Relaxed structures: Rb2Zn2OS2

One point defect at a time was put into Rb2Zn2OS2: O vacancy; O interstitial; S interstitial. The perfect cell has 28 atoms. Its lattice was held, and the atoms relaxed.

Rb2Zn2OS2 (C2/m), relaxed in HSE06:
{"group": "C2/m", "cell": {"a": 12.076, "b": 3.946, "c": 7.696, "beta": 121.09}, "sites": [["O", "2a", 0, 0, 0], ["Rb", "4i", 0.055, 0.5, 0.3133], ["S", "4i", 0.2021, 0, 0.7682], ["Zn", "4i", 0.1742, 0, 0.0643]]}

Rb2Zn2OS2 (C2/m), relaxed in r2SCAN+rVV10:
{"group": "C2/m", "cell": {"a": 11.977, "b": 3.896, "c": 7.558, "beta": 121.41}, "sites": [["O", "2a", 0, 0, 0], ["Rb", "4i", 0.0554, 0.5, 0.3165], ["S", "4i", 0.2003, 0, 0.7634], ["Zn", "4i", 0.1753, 0, 0.0667]]}

A neutral O vacancy in Rb2Zn2OS2 (C2/m), 28-atom cell, relaxed in HSE06:
{"group": "C2/m", "cell": {"a": 15.392, "b": 7.892, "c": 12.076, "beta": 121.09}, "sites": [["O", "2b", 0, 0.5, 0], ["O", "4h", 0, 0.2441, 0.5], ["Rb", "4i", 0.1544, 0.5, 0.5525], ["Rb", "4i", 0.1579, 0, 0.5556], ["Rb", "8j", 0.1672, 0.2677, 0.0604], ["S", "4i", 0.1139, 0.5, 0.7941], ["S", "4i", 0.1153, 0, 0.8056], ["S", "8j", 0.1126, 0.2433, 0.2879], ["Zn", "4i", 0.0248, 0, 0.1352], ["Zn", "4i", 0.0331, 0.5, 0.1747], ["Zn", "8j", 0.0301, 0.2438, 0.675]]}

A neutral O vacancy in Rb2Zn2OS2 (C2/m), 28-atom cell, relaxed in PBEsol:
{"group": "C2/m", "cell": {"a": 15.143, "b": 7.779, "c": 11.952, "beta": 121.37}, "sites": [["O", "2b", 0, 0.5, 0], ["O", "4h", 0, 0.244, 0.5], ["Rb", "4i", 0.1542, 0.5, 0.5521], ["Rb", "4i", 0.1583, 0, 0.5567], ["Rb", "8j", 0.1666, 0.2675, 0.0595], ["S", "4i", 0.1152, 0.5, 0.7954], ["S", "4i", 0.1163, 0, 0.8081], ["S", "8j", 0.1137, 0.2416, 0.2884], ["Zn", "4i", 0.0248, 0, 0.1329], ["Zn", "4i", 0.0344, 0.5, 0.1767], ["Zn", "8j", 0.0307, 0.2434, 0.6766]]}

A neutral O vacancy in Rb2Zn2OS2 (C2/m), 28-atom cell, relaxed in r2SCAN:
{"group": "C2/m", "cell": {"a": 15.284, "b": 7.843, "c": 12.032, "beta": 121.23}, "sites": [["O", "2b", 0, 0.5, 0], ["O", "4h", 0, 0.2438, 0.5], ["Rb", "4i", 0.155, 0.5, 0.5517], ["Rb", "4i", 0.159, 0, 0.5563], ["Rb", "8j", 0.1676, 0.2679, 0.0598], ["S", "4i", 0.1141, 0.5, 0.7938], ["S", "4i", 0.1153, 0, 0.806], ["S", "8j", 0.1131, 0.2427, 0.2876], ["Zn", "4i", 0.0249, 0, 0.1328], ["Zn", "4i", 0.034, 0.5, 0.1755], ["Zn", "8j", 0.0304, 0.2434, 0.6753]]}

A neutral O vacancy in Rb2Zn2OS2 (C2/m), 28-atom cell, relaxed in r2SCAN+rVV10:
{"group": "C2/m", "cell": {"a": 15.117, "b": 7.792, "c": 11.977, "beta": 121.41}, "sites": [["O", "2b", 0, 0.5, 0], ["O", "4h", 0, 0.2437, 0.5], ["Rb", "4i", 0.1558, 0.5, 0.5518], ["Rb", "4i", 0.1602, 0, 0.5574], ["Rb", "8j", 0.1681, 0.2678, 0.0598], ["S", "4i", 0.1156, 0.5, 0.7948], ["S", "4i", 0.1162, 0, 0.8075], ["S", "8j", 0.115, 0.2421, 0.2889], ["Zn", "4i", 0.0254, 0, 0.1322], ["Zn", "4i", 0.0348, 0.5, 0.1763], ["Zn", "8j", 0.0306, 0.2433, 0.6757]]}

A neutral O interstitial in Rb2Zn2OS2 (C2/m), 28-atom cell, relaxed in HSE06:
29
Lattice="0 -7.8924 0 3.9752 3.9462 -6.5896 8.1011 -3.9462 6.5912" pbc="T T T"
Rb 3.286 -1.969 -4.615
Rb 3.514 2.015 -4.477
Rb 6.556 -0.06 -2.236
Rb 6.598 -4.032 -2.119
S 3.336 -4.002 -1.584
S 9.383 -1.968 -1.647
S 3.305 -0.057 -1.607
S 9.374 -5.882 -1.406
Zn 4.141 -5.996 -0.491
Zn 4.149 -2.016 -0.518
Zn 10.24 -3.867 -0.44
Zn 10.227 -0.071 -0.449
O 5.99 -6.04 -0.123
O 5.999 -2.035 -0.147
Zn 7.818 -1.948 0.26
Zn 1.84 -7.931 0.373
Zn 7.805 -6.223 0.364
Zn 1.855 -3.969 0.386
S 8.73 -8.079 1.489
S 2.656 -5.96 1.477
S 2.715 -2.003 1.48
S 8.894 -3.584 1.596
O 8.179 -5.019 1.896
Rb 5.435 -7.958 2.033
Rb 5.541 -4.03 1.963
Rb 8.676 -5.962 4.487
Rb 8.65 -9.861 4.553
O 8.111 -7.874 6.569
O 8.091 -3.976 6.573

A neutral O interstitial in Rb2Zn2OS2 (C2/m), 28-atom cell, relaxed in PBEsol:
29
Lattice="0 -7.7788 0 3.9382 3.8894 -6.4666 8.0135 -3.8894 6.4607" pbc="T T T"
Rb 3.237 -1.941 -4.52
Rb 3.489 1.985 -4.392
Rb 6.481 -0.055 -2.208
Rb 6.526 -3.972 -2.092
S 9.281 -1.935 -1.658
S 3.288 -3.945 -1.575
S 3.255 -0.048 -1.606
S 9.274 -5.792 -1.408
Zn 4.085 -5.909 -0.494
Zn 4.083 -1.982 -0.53
Zn 10.11 -0.07 -0.461
Zn 10.115 -3.801 -0.437
O 5.928 -1.989 -0.167
O 5.931 -5.94 -0.128
O 0.004 -3.873 0
Zn 7.742 -1.926 0.233
Zn 7.741 -6.16 0.34
Zn 1.835 -7.811 0.38
Zn 1.847 -3.914 0.398
S 8.655 -7.984 1.478
S 2.641 -5.873 1.475
S 2.699 -1.971 1.469
S 8.797 -3.519 1.576
O 8.126 -4.991 1.883
Rb 5.503 -3.966 1.913
Rb 5.387 -7.845 1.983
Rb 8.587 -5.881 4.432
Rb 8.553 -9.715 4.474
O 8.003 -3.913 6.45

A neutral O interstitial in Rb2Zn2OS2 (C2/m), 28-atom cell, relaxed in r2SCAN:
29
Lattice="0 -7.8433 0 3.9617 3.9217 -6.5348 8.0704 -3.9217 6.5345" pbc="T T T"
Rb 3.251 -1.957 -4.562
Rb 3.5 2.002 -4.427
Rb 6.539 -0.056 -2.232
Rb 6.58 -4.001 -2.118
S 3.323 -3.972 -1.574
S 9.351 -1.956 -1.65
S 3.291 -0.049 -1.602
S 9.342 -5.847 -1.406
Zn 4.124 -5.955 -0.495
Zn 4.129 -1.997 -0.524
Zn 10.19 -0.075 -0.457
Zn 10.195 -3.84 -0.437
O 5.974 -2.007 -0.153
O 5.968 -5.993 -0.123
O 0.005 -3.901 -0.009
Zn 7.78 -6.205 0.343
Zn 7.789 -1.943 0.256
Zn 1.835 -7.879 0.38
Zn 1.847 -3.943 0.397
S 8.701 -8.039 1.481
S 2.644 -5.922 1.474
S 2.708 -1.988 1.472
S 8.85 -3.565 1.584
O 8.162 -5.026 1.881
Rb 5.417 -7.904 2.023
Rb 5.528 -3.995 1.952
Rb 8.622 -9.796 4.515
Rb 8.653 -5.927 4.456
O 8.061 -3.951 6.518

A neutral O interstitial in Rb2Zn2OS2 (C2/m), 28-atom cell, relaxed in r2SCAN+rVV10:
29
Lattice="0 -7.7924 0 3.9409 3.8962 -6.4496 8.036 -3.8962 6.454" pbc="T T T"
Rb 3.231 -1.949 -4.488
Rb 3.481 1.986 -4.364
Rb 6.508 -0.053 -2.21
Rb 6.549 -3.972 -2.099
S 9.305 -1.945 -1.651
S 3.304 -3.944 -1.574
S 3.27 -0.046 -1.606
S 9.297 -5.813 -1.416
Zn 4.1 -5.915 -0.495
Zn 4.106 -1.98 -0.524
Zn 10.142 -0.076 -0.459
Zn 10.144 -3.819 -0.436
O 5.94 -5.95 -0.123
O 5.946 -1.983 -0.149
O 0.003 -3.878 -0.001
Zn 7.746 -6.172 0.338
Zn 7.758 -1.931 0.256
Zn 1.831 -7.827 0.384
Zn 1.842 -3.919 0.405
S 8.671 -7.989 1.488
S 2.637 -5.884 1.48
S 2.701 -1.973 1.476
S 8.81 -3.545 1.582
O 8.115 -5.002 1.875
Rb 5.502 -3.958 1.941
Rb 5.398 -7.851 2.009
Rb 8.621 -5.895 4.408
Rb 8.586 -9.73 4.458
O 8.027 -3.926 6.437

A neutral S interstitial in Rb2Zn2OS2 (C2/m), 28-atom cell, relaxed in HSE06 (doubtful: the result may have an error that comes from the set-up or the analysis):
29
Lattice="0 -7.8924 0 3.9752 3.9462 -6.5896 8.1011 -3.9462 6.5912" pbc="T T T"
O 3.962 -3.943 -6.307
O 3.948 0.086 -6.276
Rb 3.343 -1.946 -4.386
Rb 3.425 1.971 -4.242
Rb 6.383 -0.162 -2.149
Rb 6.647 -3.973 -2.029
S 9.071 -6.619 -1.508
S 3.24 -3.946 -1.491
S 3.254 -0.037 -1.417
S 9.333 -1.833 -1.347
Zn 4.105 -5.875 -0.43
Zn 4.114 -2.055 -0.376
Zn 10.248 -3.687 -0.194
O 5.964 -5.897 -0.077
Zn 10.244 -0.155 -0.062
O 5.972 -2.041 -0.021
Zn 7.78 -6.049 0.472
Zn 7.795 -1.985 0.503
Zn 1.841 -7.933 0.588
Zn 1.826 -3.917 0.564
S 8.641 -4.071 1.505
S 2.658 -5.906 1.584
S 2.702 -1.992 1.649
S 8.607 -7.961 1.73
Rb 5.3 -7.839 1.696
Rb 5.435 -3.981 2.098
S 5.81 -8.762 4.454
Rb 8.574 -5.963 4.605
Rb 8.644 -9.942 4.73

A neutral S interstitial in Rb2Zn2OS2 (C2/m), 28-atom cell, relaxed in PBEsol (doubtful: the result may have an error that comes from the set-up or the analysis):
29
Lattice="0 -7.7788 0 3.9382 3.8894 -6.4666 8.0135 -3.8894 6.4607" pbc="T T T"
O 3.939 -3.901 -6.16
O 3.913 0.083 -6.135
Rb 3.32 -1.919 -4.285
Rb 3.413 1.943 -4.132
Rb 6.326 -0.146 -2.116
Rb 6.537 -3.887 -2.033
S 9.049 -6.553 -1.542
S 3.184 -3.892 -1.485
S 9.21 -1.775 -1.356
S 3.204 -0.043 -1.418
Zn 4.06 -5.801 -0.456
Zn 4.053 -2.026 -0.383
O 5.928 -5.821 -0.15
Zn 10.126 -3.603 -0.141
O 5.907 -2.028 -0.036
Zn 10.14 -0.155 -0.033
Zn 7.739 -5.992 0.418
Zn 7.723 -1.977 0.5
Zn 1.85 -7.825 0.591
Zn 1.827 -3.858 0.565
S 8.54 -4.033 1.507
Rb 5.268 -7.731 1.633
S 2.656 -5.824 1.561
S 2.7 -1.967 1.649
S 8.52 -7.864 1.722
Rb 5.378 -3.959 2.007
S 5.674 -8.526 4.401
Rb 8.461 -5.875 4.53
Rb 8.483 -9.782 4.656

A neutral S interstitial in Rb2Zn2OS2 (C2/m), 28-atom cell, relaxed in r2SCAN (doubtful: the result may have an error that comes from the set-up or the analysis):
29
Lattice="0 -7.8433 0 3.9617 3.9217 -6.5348 8.0704 -3.9217 6.5345" pbc="T T T"
O 3.949 -3.943 -6.258
O 3.936 0.08 -6.241
Rb 3.323 -1.939 -4.345
Rb 3.4 1.946 -4.2
Rb 6.358 -0.16 -2.139
Rb 6.633 -3.938 -2.029
S 9.041 -6.574 -1.478
S 3.231 -3.917 -1.491
S 3.244 -0.041 -1.404
S 9.282 -1.819 -1.347
Zn 4.09 -5.83 -0.441
Zn 4.097 -2.047 -0.376
Zn 10.208 -3.656 -0.204
O 5.946 -5.843 -0.09
Zn 10.201 -0.159 -0.06
O 5.948 -2.034 -0.015
Zn 7.755 -6.003 0.475
Zn 7.765 -1.97 0.513
Zn 1.836 -7.893 0.595
Zn 1.821 -3.891 0.563
S 8.618 -4.039 1.5
S 2.64 -5.87 1.569
S 8.573 -7.912 1.732
Rb 5.271 -7.775 1.669
S 2.692 -1.986 1.65
Rb 5.414 -3.955 2.092
S 5.811 -8.704 4.399
Rb 8.541 -5.922 4.563
Rb 8.626 -9.894 4.688

A neutral S interstitial in Rb2Zn2OS2 (C2/m), 28-atom cell, relaxed in r2SCAN+rVV10 (doubtful: the result may have an error that comes from the set-up or the analysis):
29
Lattice="0 -7.7924 0 3.9409 3.8962 -6.4496 8.036 -3.8962 6.454" pbc="T T T"
O 3.912 -3.932 -6.213
O 3.923 0.072 -6.2
Rb 3.293 -1.932 -4.305
Rb 3.372 1.916 -4.168
Rb 6.309 -0.172 -2.11
Rb 6.642 -3.927 -1.996
S 3.226 -3.879 -1.508
S 8.906 -6.508 -1.384
S 9.227 -1.85 -1.371
S 3.239 -0.041 -1.387
Zn 4.061 -5.77 -0.431
Zn 4.082 -2.038 -0.368
Zn 10.17 -3.666 -0.27
Zn 10.128 -0.174 -0.084
O 5.899 -5.751 -0.036
O 5.924 -2.017 0
Zn 1.819 -3.862 0.549
Zn 7.732 -1.945 0.532
Zn 1.813 -7.848 0.596
Zn 7.694 -5.911 0.553
S 8.615 -3.975 1.515
S 2.605 -5.832 1.569
S 8.523 -7.85 1.746
Rb 5.214 -7.695 1.656
S 2.672 -1.975 1.657
Rb 5.393 -3.888 2.126
S 5.885 -8.785 4.26
Rb 8.515 -5.863 4.494
Rb 8.681 -9.84 4.613
